Pd5PbSn (R3m)

Pd5PbSn was derived from Pd5PbGe (R3m; itself made from Cu5Ge2 by substitution) by replacing Ge by Sn.

How was it computed?
The geometry is from PBE (VASP, 500 eV cutoff) under symmetry constraints.

Computing times, on virtual CPUs of a shared server
Method | k-points | One run
PBE (VASP) | 10×10×10 | 3 min on 2 CPUs
One run is the wall time to compute the 7-atom cell from scratch, at fixed geometry with those k-points, plus any analysis of its bands, orbitals and charges, which differs between methods.

A machine-learned potential finds that this structure, once disturbed, distorts and gains at least 79 meV per atom. The density of states is a broadened average over interpolated bands, and can be 20% or more from the value at the Fermi level itself.

Where are the atoms?
data_Pd5PbSn
_symmetry_space_group_name_H-M 'R3m'
_symmetry_Int_Tables_number 160
_cell_length_a 4.562
_cell_length_b 4.562
_cell_length_c 21.471
_cell_angle_alpha 90
_cell_angle_beta 90
_cell_angle_gamma 120
loop_
_atom_site_label
_atom_site_fract_x
_atom_site_fract_y
_atom_site_fract_z
Sn1 0 0 0.9963
Pd1 0 0 0.2552
Pd2 0 0 0.7379
Pd3 0 0 0.1224
Pd4 0 0 0.8719
Pd5 0 0 0.38
Pb1 0 0 0.5113

What does the calculation predict?
Property | PBE
Formation energy (eV/atom) | −0.262
Volume per atom (Å³) | 18.43
Density of states at E_F (states/eV per atom) | 0.55

It has no band gap in PBE, and the states at the Fermi level are mainly Pd d. The machine-learned potential SevenNet-l3i5 has no result, as it relaxes the crystal to another structure.